Crystal record: Cd4SSeTe2 (P4/mmm)

The starting structure is that of CdS (Fm-3m), with 1/2 of the S replaced by Te and 1/4 of the S replaced by Se in one ordered arrangement.

PBE: plane-wave DFT (VASP), gave the structure
SevenNet-l3i5: machine-learned potential, relaxed for itself
r2SCAN+rVV10: meta-GGA DFT (VASP), at the PBE geometry

Computing times, on virtual CPUs of a shared server
Method | k-points | One run
PBE (VASP) | 9×9×3 | 2 min on 1 CPU
r2SCAN+rVV10 (VASP) | 9×9×3 | 3.8 min on 2 CPUs
SevenNet-l3i5 | n/a | under 1 s on 1 CPU
One run is the wall time to compute the 8-atom cell from scratch, at fixed geometry with those k-points, plus any analysis of its bands, orbitals and charges, which differs between methods.

A machine-learned potential finds that this structure, once disturbed, distorts and gains at least 114 meV per atom. The density of states is a broadened average over interpolated bands, and can be 20% or more from the value at the Fermi level itself. The formation energy's elemental references include the S8 molecule.

Method | Formation energy (eV/atom) | Volume per atom (Å³) | Bulk modulus (GPa) | Density of states at E_F (states/eV per atom)
PBE | −0.324 | 25.67 | n/a | 0.27
SevenNet-l3i5 | −0.352 | 25.66 | 58 | n/a
r2SCAN+rVV10 | n/a | n/a | n/a | 0.18

It has no band gap in PBE.

At 0 K, SevenNet-l3i5 finds it unstable, with imaginary vibration at the zone centre (down to 77i cm⁻¹).

Tetragonal, P4/mmm (No. 123), with a = 4.164 Å, c = 11.843 Å
S 1a (0, 0, 0)
Se 1b (0, 0, 1/2)
Cd 2g (0, 0, 0.2375), 1c (1/2, 1/2, 0), 1d (1/2, 1/2, 1/2)
Te 2h (1/2, 1/2, 0.2473)